Relaxed structures: Ga3AlN4

In Ga3AlN4, a fraction x of the Al atoms was replaced by In. Every composition used one cell of 16 atoms with 2 of these sites, and the atoms and the lattice relaxed.

Ga6AlInN8 (Pm), relaxed in PBE (VASP):
{"group": "Pm", "cell": {"a": 5.283, "b": 3.246, "c": 11.301, "beta": 90.05}, "sites": [["Al", "1a", 0.5037, 0, 0.1685], ["Ga", "1a", 0.0033, 0, 0.3319], ["Ga", "1a", 0.4997, 0, 0.6617], ["Ga", "1b", 0.0014, 0.5, 0.5743], ["Ga", "1b", 0.0024, 0.5, 0.093], ["Ga", "1b", 0.4971, 0.5, 0.9241], ["Ga", "1b", 0.5029, 0.5, 0.4129], ["In", "1a", 0.9996, 0, 0.832], ["N", "1a", 0.1283, 0, 0.6516], ["N", "1a", 0.1384, 0, 0.1707], ["N", "1a", 0.591, 0, 0.8329], ["N", "1a", 0.6252, 0, 0.3289], ["N", "1b", 0.1265, 0.5, 0.4119], ["N", "1b", 0.1318, 0.5, 0.934], ["N", "1b", 0.6224, 0.5, 0.0917], ["N", "1b", 0.6264, 0.5, 0.5798]]}

Ga3InN4 (Pmc21), relaxed in PBE (VASP):
{"group": "Pmc2_1", "cell": {"a": 3.296, "b": 11.496, "c": 5.381}, "sites": [["Ga", "2a", 0, 0.3381, 0.5014], ["Ga", "2b", 0.5, 0.0866, 0.4987], ["Ga", "2b", 0.5, 0.4233, 0.0028], ["In", "2a", 0, 0.1688, 0.0005], ["N", "2a", 0, 0.1723, 0.596], ["N", "2a", 0, 0.3481, 0.1316], ["N", "2b", 0.5, 0.0696, 0.1388], ["N", "2b", 0.5, 0.4149, 0.6302]]}
